Relaxed structures: PdPtAsI

Biaxial strain was applied to a sheet of PdPtAsI in its plane. Positive strain is tensile. Only the atoms relaxed in the strained cells.

A sheet of PdPtAsI, unstable to distortion according to a learned potential, relaxed in PBEsol (VASP):
4
Lattice="3.9494 0 0 -1.9747 3.4203 0 0 0 16.6461" pbc="T T F"
I 0 0 6.521
Pt 1.975 1.14 8.001
Pd 0 2.28 9.408
As 0 0 10.076

A sheet of PdPtAsI, -1% biaxial strain in its plane, relaxed in PBEsol (VASP):
4
Lattice="3.9098 0 0 -1.9549 3.386 0 0 0 16.6461" pbc="T T F"
I 0 0 6.491
Pt 1.955 1.129 7.987
Pd 0 2.257 9.412
As 0 0 10.114

A sheet of PdPtAsI, +1% biaxial strain in its plane, relaxed in PBEsol (VASP):
4
Lattice="3.9888 0 0 -1.9944 3.4544 0 0 0 16.6461" pbc="T T F"
I 0 0 6.547
Pt 1.994 1.151 8.013
Pd 0 2.303 9.404
As 0 0 10.041

A sheet of PdPtAsI, +2% biaxial strain in its plane, relaxed in PBEsol (VASP):
4
Lattice="4.0283 0 0 -2.0141 3.4886 0 0 0 16.6461" pbc="T T F"
I 0 0 6.571
Pt 2.014 1.163 8.025
Pd 0 2.326 9.398
As 0 0 10.011
